Relaxed structures: Mg3Zn5S5Te3

In Mg3Zn5S5Te3, one S atom in 15 (site 5 of 5) was replaced by As or Sb. All runs used one cell of 48 atoms, in which the atoms and the lattice relaxed.

Mg3Zn5S5Te3 (P3m1), relaxed in r2SCAN+D3(BJ)-ATM:
{"group": "P3m1", "cell": {"a": 4.063, "c": 26.669}, "sites": [["Mg", "1b", "1/3", "2/3", 0.117], ["Mg", "1b", "1/3", "2/3", 0.6274], ["Mg", "1c", "2/3", "1/3", 0.747], ["S", "1b", "1/3", "2/3", 0.5356], ["S", "1b", "1/3", "2/3", 0.7742], ["S", "1c", "2/3", "1/3", 0.4233], ["S", "1c", "2/3", "1/3", 0.6555], ["S", "1c", "2/3", "1/3", 0.886], ["Te", "1b", "1/3", "2/3", 0.0128], ["Te", "1b", "1/3", "2/3", 0.3003], ["Te", "1c", "2/3", "1/3", 0.1642], ["Zn", "1b", "1/3", "2/3", 0.3994], ["Zn", "1b", "1/3", "2/3", 0.8616], ["Zn", "1c", "2/3", "1/3", 0.2619], ["Zn", "1c", "2/3", "1/3", 0.5109], ["Zn", "1c", "2/3", "1/3", 0.9731]]}

As substituting for S (site 5 of 5) in Mg3Zn5S5Te3 (P3m1), 1 in 15, relaxed in r2SCAN:
{"group": "P31m", "cell": {"a": 7.044, "c": 27.083}, "sites": [["As", "1a", 0, 0, 0.4223], ["Mg", "1a", 0, 0, 0.7463], ["Mg", "2b", "1/3", "2/3", 0.7471], ["Mg", "3c", 0, 0.6651, 0.6276], ["Mg", "3c", 0, 0.6719, 0.1143], ["S", "1a", 0, 0, 0.6564], ["S", "1a", 0, 0, 0.8863], ["S", "2b", "1/3", "2/3", 0.4238], ["S", "2b", "1/3", "2/3", 0.6574], ["S", "2b", "1/3", "2/3", 0.8865], ["S", "3c", 0, 0.6612, 0.5376], ["S", "3c", 0, 0.6671, 0.7753], ["Te", "1a", 0, 0, 0.1652], ["Te", "2b", "1/3", "2/3", 0.1614], ["Te", "3c", 0, 0.6603, 0.2996], ["Te", "3c", 0, 0.6673, 0.0119], ["Zn", "1a", 0, 0, 0.263], ["Zn", "1a", 0, 0, 0.5106], ["Zn", "1a", 0, 0, 0.9715], ["Zn", "2b", "1/3", "2/3", 0.2577], ["Zn", "2b", "1/3", "2/3", 0.5118], ["Zn", "2b", "1/3", "2/3", 0.972], ["Zn", "3c", 0, 0.6645, 0.4038], ["Zn", "3c", 0, 0.6667, 0.861]]}

As substituting for S (site 5 of 5) in Mg3Zn5S5Te3 (P3m1), 1 in 15, relaxed in PBEsol:
{"group": "P31m", "cell": {"a": 6.993, "c": 26.983}, "sites": [["As", "1a", 0, 0, 0.4217], ["Mg", "1a", 0, 0, 0.7462], ["Mg", "2b", "1/3", "2/3", 0.747], ["Mg", "3c", 0, 0.3258, 0.1142], ["Mg", "3c", 0, 0.3348, 0.6269], ["S", "1a", 0, 0, 0.6562], ["S", "1a", 0, 0, 0.8861], ["S", "2b", "1/3", "2/3", 0.4235], ["S", "2b", "1/3", "2/3", 0.6572], ["S", "2b", "1/3", "2/3", 0.8865], ["S", "3c", 0, 0.3329, 0.7758], ["S", "3c", 0, 0.3383, 0.5366], ["Te", "1a", 0, 0, 0.1674], ["Te", "2b", "1/3", "2/3", 0.1621], ["Te", "3c", 0, 0.3325, 0.0117], ["Te", "3c", 0, 0.3414, 0.3005], ["Zn", "1a", 0, 0, 0.265], ["Zn", "1a", 0, 0, 0.5101], ["Zn", "1a", 0, 0, 0.9711], ["Zn", "2b", "1/3", "2/3", 0.258], ["Zn", "2b", "1/3", "2/3", 0.5112], ["Zn", "2b", "1/3", "2/3", 0.9718], ["Zn", "3c", 0, 0.3334, 0.8613], ["Zn", "3c", 0, 0.337, 0.4035]]}

As substituting for S (site 5 of 5) in Mg3Zn5S5Te3 (P3m1), 1 in 15, relaxed in r2SCAN+D3(BJ)-ATM:
{"group": "P31m", "cell": {"a": 7.01, "c": 26.974}, "sites": [["As", "1a", 0, 0, 0.5779], ["Mg", "1a", 0, 0, 0.2538], ["Mg", "2b", "1/3", "2/3", 0.2531], ["Mg", "3c", 0, 0.6652, 0.3725], ["Mg", "3c", 0, 0.6725, 0.8857], ["S", "1a", 0, 0, 0.1138], ["S", "1a", 0, 0, 0.3437], ["S", "2b", "1/3", "2/3", 0.1136], ["S", "2b", "1/3", "2/3", 0.3427], ["S", "2b", "1/3", "2/3", 0.5763], ["S", "3c", 0, 0.6615, 0.4626], ["S", "3c", 0, 0.6671, 0.2247], ["Te", "1a", 0, 0, 0.8343], ["Te", "2b", "1/3", "2/3", 0.8385], ["Te", "3c", 0, 0.6598, 0.7], ["Te", "3c", 0, 0.6673, 0.988], ["Zn", "1a", 0, 0, 0.0285], ["Zn", "1a", 0, 0, 0.4894], ["Zn", "1a", 0, 0, 0.7366], ["Zn", "2b", "1/3", "2/3", 0.0281], ["Zn", "2b", "1/3", "2/3", 0.4883], ["Zn", "2b", "1/3", "2/3", 0.7423], ["Zn", "3c", 0, 0.6641, 0.5963], ["Zn", "3c", 0, 0.6667, 0.139]]}

Sb substituting for S (site 5 of 5) in Mg3Zn5S5Te3 (P3m1), 1 in 15, spin-polarized, relaxed in r2SCAN:
{"group": "P31m", "cell": {"a": 7.108, "c": 26.887}, "sites": [["Mg", "1a", 0, 0, 0.2525], ["Mg", "2b", "1/3", "2/3", 0.2516], ["Mg", "3c", 0, 0.3268, 0.8846], ["Mg", "3c", 0, 0.3355, 0.3706], ["S", "1a", 0, 0, 0.1143], ["S", "1a", 0, 0, 0.3437], ["S", "2b", "1/3", "2/3", 0.114], ["S", "2b", "1/3", "2/3", 0.3425], ["S", "2b", "1/3", "2/3", 0.5762], ["S", "3c", 0, 0.3328, 0.2252], ["S", "3c", 0, 0.3376, 0.4619], ["Sb", "1a", 0, 0, 0.5804], ["Te", "1a", 0, 0, 0.8345], ["Te", "2b", "1/3", "2/3", 0.8397], ["Te", "3c", 0, 0.3325, 0.9885], ["Te", "3c", 0, 0.3409, 0.702], ["Zn", "1a", 0, 0, 0.0278], ["Zn", "1a", 0, 0, 0.4813], ["Zn", "1a", 0, 0, 0.7356], ["Zn", "2b", "1/3", "2/3", 0.0272], ["Zn", "2b", "1/3", "2/3", 0.4889], ["Zn", "2b", "1/3", "2/3", 0.7425], ["Zn", "3c", 0, 0.3333, 0.1384], ["Zn", "3c", 0, 0.3567, 0.6004]]}

Sb substituting for S (site 5 of 5) in Mg3Zn5S5Te3 (P3m1), 1 in 15, spin-polarized, relaxed in PBEsol:
{"group": "P31m", "cell": {"a": 7.036, "c": 26.924}, "sites": [["Mg", "1a", 0, 0, 0.7471], ["Mg", "2b", "1/3", "2/3", 0.7483], ["Mg", "3c", 0, 0.3221, 0.1143], ["Mg", "3c", 0, 0.3359, 0.6286], ["S", "1a", 0, 0, 0.6565], ["S", "1a", 0, 0, 0.8858], ["S", "2b", "1/3", "2/3", 0.4239], ["S", "2b", "1/3", "2/3", 0.6581], ["S", "2b", "1/3", "2/3", 0.8864], ["S", "3c", 0, 0.3327, 0.7759], ["S", "3c", 0, 0.3405, 0.5379], ["Sb", "1a", 0, 0, 0.4201], ["Te", "1a", 0, 0, 0.1683], ["Te", "2b", "1/3", "2/3", 0.1601], ["Te", "3c", 0, 0.332, 0.0113], ["Te", "3c", 0, 0.3452, 0.2985], ["Zn", "1a", 0, 0, 0.2667], ["Zn", "1a", 0, 0, 0.5154], ["Zn", "1a", 0, 0, 0.9712], ["Zn", "2b", "1/3", "2/3", 0.256], ["Zn", "2b", "1/3", "2/3", 0.5121], ["Zn", "2b", "1/3", "2/3", 0.9723], ["Zn", "3c", 0, 0.3334, 0.8618], ["Zn", "3c", 0, 0.3575, 0.3998]]}

Sb substituting for S (site 5 of 5) in Mg3Zn5S5Te3 (P3m1), 1 in 15, spin-polarized, relaxed in r2SCAN+D3(BJ)-ATM:
{"group": "P31m", "cell": {"a": 7.077, "c": 26.77}, "sites": [["Mg", "1a", 0, 0, 0.7475], ["Mg", "2b", "1/3", "2/3", 0.7484], ["Mg", "3c", 0, 0.6646, 0.6294], ["Mg", "3c", 0, 0.674, 0.1154], ["S", "1a", 0, 0, 0.6562], ["S", "1a", 0, 0, 0.8855], ["S", "2b", "1/3", "2/3", 0.4238], ["S", "2b", "1/3", "2/3", 0.6574], ["S", "2b", "1/3", "2/3", 0.8859], ["S", "3c", 0, 0.6625, 0.538], ["S", "3c", 0, 0.6671, 0.7747], ["Sb", "1a", 0, 0, 0.4194], ["Te", "1a", 0, 0, 0.166], ["Te", "2b", "1/3", "2/3", 0.1603], ["Te", "3c", 0, 0.6587, 0.2982], ["Te", "3c", 0, 0.6676, 0.0116], ["Zn", "1a", 0, 0, 0.2648], ["Zn", "1a", 0, 0, 0.5188], ["Zn", "1a", 0, 0, 0.9721], ["Zn", "2b", "1/3", "2/3", 0.2574], ["Zn", "2b", "1/3", "2/3", 0.5112], ["Zn", "2b", "1/3", "2/3", 0.9728], ["Zn", "3c", 0, 0.6427, 0.3996], ["Zn", "3c", 0, 0.6667, 0.8616]]}
